Relaxed structures: CsAuBr3

Biaxial strain was applied to CsAuBr3 in the (001) plane. Positive strain is tensile. The atoms and the rest of the lattice relaxed, so that the only stress is the imposed one.

CsAuBr3 (I4/mmm), relaxed in PBEsol (VASP):
{"group": "I4/mmm", "cell": {"a": 7.643, "c": 11.265}, "sites": [["Au", "2a", 0, 0, 0], ["Au", "2b", 0, 0, 0.5], ["Br", "4e", 0, 0, 0.2836], ["Br", "8h", 0.2302, 0.2302, 0], ["Cs", "4d", 0, 0.5, 0.25]]}

CsAuBr3 (I4/mmm), relaxed in revTPSS (VASP):
{"group": "I4/mmm", "cell": {"a": 7.798, "c": 11.54}, "sites": [["Au", "2a", 0, 0, 0], ["Au", "2b", 0, 0, 0.5], ["Br", "4e", 0, 0, 0.2881], ["Br", "8h", 0.2264, 0.2264, 0], ["Cs", "4d", 0, 0.5, 0.25]]}

CsAuBr3 (I4/mmm), -0.8% biaxial strain in the (001) plane, relaxed in r2SCAN (VASP):
{"group": "I4/mmm", "cell": {"a": 7.733, "c": 11.505}, "sites": [["Au", "2a", 0, 0, 0], ["Au", "2b", 0, 0, 0.5], ["Br", "4e", 0, 0, 0.2871], ["Br", "8h", 0.2277, 0.2277, 0], ["Cs", "4d", 0, 0.5, 0.25]]}

CsAuBr3 (I4/mmm), -0.8% biaxial strain in the (001) plane, relaxed in PBEsol (VASP):
{"group": "I4/mmm", "cell": {"a": 7.582, "c": 11.288}, "sites": [["Au", "2a", 0, 0, 0], ["Au", "2b", 0, 0, 0.5], ["Br", "4e", 0, 0, 0.2833], ["Br", "8h", 0.2318, 0.2318, 0], ["Cs", "4d", 0, 0.5, 0.25]]}

CsAuBr3 (I4/mmm), -0.8% biaxial strain in the (001) plane, relaxed in revTPSS (VASP):
{"group": "I4/mmm", "cell": {"a": 7.735, "c": 11.561}, "sites": [["Au", "2a", 0, 0, 0], ["Au", "2b", 0, 0, 0.5], ["Br", "4e", 0, 0, 0.2879], ["Br", "8h", 0.2281, 0.2281, 0], ["Cs", "4d", 0, 0.5, 0.25]]}

CsAuBr3 (I4/mmm), -1.6% biaxial strain in the (001) plane, relaxed in r2SCAN (VASP):
{"group": "I4/mmm", "cell": {"a": 7.671, "c": 11.533}, "sites": [["Au", "2a", 0, 0, 0], ["Au", "2b", 0, 0, 0.5], ["Br", "4e", 0, 0, 0.287], ["Br", "8h", 0.2293, 0.2293, 0], ["Cs", "4d", 0, 0.5, 0.25]]}

CsAuBr3 (I4/mmm), -1.6% biaxial strain in the (001) plane, relaxed in PBEsol (VASP):
{"group": "I4/mmm", "cell": {"a": 7.521, "c": 11.319}, "sites": [["Au", "2a", 0, 0, 0], ["Au", "2b", 0, 0, 0.5], ["Br", "4e", 0, 0, 0.2831], ["Br", "8h", 0.2333, 0.2333, 0], ["Cs", "4d", 0, 0.5, 0.25]]}

CsAuBr3 (I4/mmm), -1.6% biaxial strain in the (001) plane, relaxed in revTPSS (VASP):
{"group": "I4/mmm", "cell": {"a": 7.673, "c": 11.581}, "sites": [["Au", "2a", 0, 0, 0], ["Au", "2b", 0, 0, 0.5], ["Br", "4e", 0, 0, 0.2876], ["Br", "8h", 0.2298, 0.2298, 0], ["Cs", "4d", 0, 0.5, 0.25]]}

CsAuBr3 (I4/mmm), -2.4% biaxial strain in the (001) plane, relaxed in r2SCAN (VASP):
{"group": "I4/mmm", "cell": {"a": 7.608, "c": 11.567}, "sites": [["Au", "2a", 0, 0, 0], ["Au", "2b", 0, 0, 0.5], ["Br", "4e", 0, 0, 0.2868], ["Br", "8h", 0.2309, 0.2309, 0], ["Cs", "4d", 0, 0.5, 0.25]]}

CsAuBr3 (I4/mmm), -2.4% biaxial strain in the (001) plane, relaxed in PBEsol (VASP):
{"group": "I4/mmm", "cell": {"a": 7.46, "c": 11.353}, "sites": [["Au", "2a", 0, 0, 0], ["Au", "2b", 0, 0, 0.5], ["Br", "4e", 0, 0, 0.2829], ["Br", "8h", 0.2348, 0.2348, 0], ["Cs", "4d", 0, 0.5, 0.25]]}

CsAuBr3 (I4/mmm), -2.4% biaxial strain in the (001) plane, relaxed in revTPSS (VASP):
{"group": "I4/mmm", "cell": {"a": 7.61, "c": 11.609}, "sites": [["Au", "2a", 0, 0, 0], ["Au", "2b", 0, 0, 0.5], ["Br", "4e", 0, 0, 0.2873], ["Br", "8h", 0.2314, 0.2314, 0], ["Cs", "4d", 0, 0.5, 0.25]]}

CsAuBr3 (I4/mmm), -2.4% biaxial strain in the (001) plane, other dimensions held, relaxed in r2SCAN (VASP):
{"group": "I4/mmm", "cell": {"a": 7.608, "c": 11.479}, "sites": [["Au", "2a", 0, 0, 0], ["Au", "2b", 0, 0, 0.5], ["Br", "4e", 0, 0, 0.2855], ["Br", "8h", 0.231, 0.231, 0], ["Cs", "4d", 0, 0.5, 0.25]]}

CsAuBr3 (I4/mmm), -2.4% biaxial strain in the (001) plane, other dimensions held, relaxed in PBEsol (VASP):
{"group": "I4/mmm", "cell": {"a": 7.46, "c": 11.265}, "sites": [["Au", "2a", 0, 0, 0], ["Au", "2b", 0, 0, 0.5], ["Br", "4e", 0, 0, 0.2814], ["Br", "8h", 0.2349, 0.2349, 0], ["Cs", "4d", 0, 0.5, 0.25]]}

CsAuBr3 (I4/mmm), -2.4% biaxial strain in the (001) plane, other dimensions held, relaxed in revTPSS (VASP):
{"group": "I4/mmm", "cell": {"a": 7.61, "c": 11.541}, "sites": [["Au", "2a", 0, 0, 0], ["Au", "2b", 0, 0, 0.5], ["Br", "4e", 0, 0, 0.2862], ["Br", "8h", 0.2314, 0.2314, 0], ["Cs", "4d", 0, 0.5, 0.25]]}
